Crystal record: TaSn2SSe5 (P3m1)

The starting structure is that of SnSe2 (P-3m1), with 1/3 of the Sn replaced by Ta and 1/6 of the Se replaced by S in one ordered arrangement.

We optimised the atoms and lattice with plane-wave r2SCAN+D3(BJ) in VASP, keeping the symmetry. We then ran the hybrid HSE06+D3(BJ) (VASP) on the result. For comparison we relaxed it with rev-vdW-DF2 (VASP).

Computing times, on virtual CPUs of a shared Intel Xeon server
Method | k-points | One run
r2SCAN+D3(BJ) (VASP) | 10×10×2 | not given
r2SCAN+D3(BJ) (GPAW) | 10×10×2 | 9.3 min on 8 CPUs
rev-vdW-DF2 (VASP) | 10×10×2 | not given
TASK (VASP) | 10×10×2 | not given
SCAN (VASP) | 10×10×2 | not given
HSE06+D3(BJ) (VASP) | 10×10×2 | not given
One run is the wall time to compute the 9-atom cell from scratch, at fixed geometry with those k-points, plus any analysis of its bands, orbitals and charges, which differs between methods. HSE06+D3(BJ) (VASP) takes its exact exchange from every second k-point along each axis.

The formation energy's elemental references include the S8 molecule. HSE06+D3(BJ) tends to make a metal's bands too wide and its moments too large, so a GGA is often nearer to measurement. The density of states is a broadened average over interpolated bands, and can be 20% or more from the value at the Fermi level itself.

The crystal is trigonal (P3m1). Its primitive cell in fractional coordinates:
a, b, c = 3.691, 3.691, 18.512 Å; α, β, γ = 90°, 90°, 120°
S 0.3333 0.6667 0.4216
Se 0.6667 0.3333 0.2554
Se 0.3333 0.6667 0.0848
Se 0.6667 0.3333 0.5794
Se 0.6667 0.3333 0.9098
Se 0.3333 0.6667 0.7463
Sn 0 0 0.9973
Sn 0 0 0.3425
Ta 0 0 0.6628

Method | Formation energy (eV/atom) | Volume per atom (Å³) | Density of states at E_F (states/eV per atom)
r2SCAN+D3(BJ) | −0.582 | 24.26 | 0.27
HSE06+D3(BJ) | n/a | n/a | 0.21
rev-vdW-DF2 | −0.478 | 24.23 | 0.28

It has no band gap in r2SCAN+D3(BJ), and the states at the Fermi level are mainly Ta d. It has none in HSE06+D3(BJ) either.